Relaxed structures: Ti4ZnSnN2

Biaxial strain was applied to Ti4ZnSnN2 in the (0001) plane. Positive strain is tensile. The atoms and the rest of the lattice relaxed, so that the only stress is the imposed one.

Ti4ZnSnN2 (P-6m2), -1% biaxial strain in the (0001) plane, relaxed in LDA (GPAW):
{"group": "P-6m2", "cell": {"a": 2.988, "c": 13.329}, "sites": [["N", "2h", "1/3", "2/3", 0.2419], ["Sn", "1f", "2/3", "1/3", 0.5], ["Ti", "2g", 0, 0, 0.3277], ["Ti", "2i", "2/3", "1/3", 0.1603], ["Zn", "1a", 0, 0, 0]]}

Ti4ZnSnN2 (P-6m2), -0.5% biaxial strain in the (0001) plane, relaxed in LDA (GPAW):
{"group": "P-6m2", "cell": {"a": 3.003, "c": 13.272}, "sites": [["N", "2h", "1/3", "2/3", 0.2419], ["Sn", "1f", "2/3", "1/3", 0.5], ["Ti", "2g", 0, 0, 0.3274], ["Ti", "2i", "2/3", "1/3", 0.1604], ["Zn", "1a", 0, 0, 0]]}

Ti4ZnSnN2 (P-6m2), +0.5% biaxial strain in the (0001) plane, relaxed in LDA (GPAW):
{"group": "P-6m2", "cell": {"a": 3.034, "c": 13.164}, "sites": [["N", "2h", "1/3", "2/3", 0.242], ["Sn", "1f", "2/3", "1/3", 0.5], ["Ti", "2g", 0, 0, 0.3269], ["Ti", "2i", "2/3", "1/3", 0.1609], ["Zn", "1a", 0, 0, 0]]}

Ti4ZnSnN2 (P-6m2), +1% biaxial strain in the (0001) plane, relaxed in LDA (GPAW):
{"group": "P-6m2", "cell": {"a": 3.049, "c": 13.11}, "sites": [["N", "2h", "1/3", "2/3", 0.2422], ["Sn", "1f", "2/3", "1/3", 0.5], ["Ti", "2g", 0, 0, 0.3266], ["Ti", "2i", "2/3", "1/3", 0.1612], ["Zn", "1a", 0, 0, 0]]}

Ti4ZnSnN2 (P-6m2), +1% biaxial strain in the (0001) plane, other dimensions held, relaxed in LDA (GPAW):
{"group": "P-6m2", "cell": {"a": 3.049, "c": 13.217}, "sites": [["N", "2h", "1/3", "2/3", 0.2424], ["Sn", "1f", "2/3", "1/3", 0.5], ["Ti", "2g", 0, 0, 0.3267], ["Ti", "2i", "2/3", "1/3", 0.1617], ["Zn", "1a", 0, 0, 0]]}
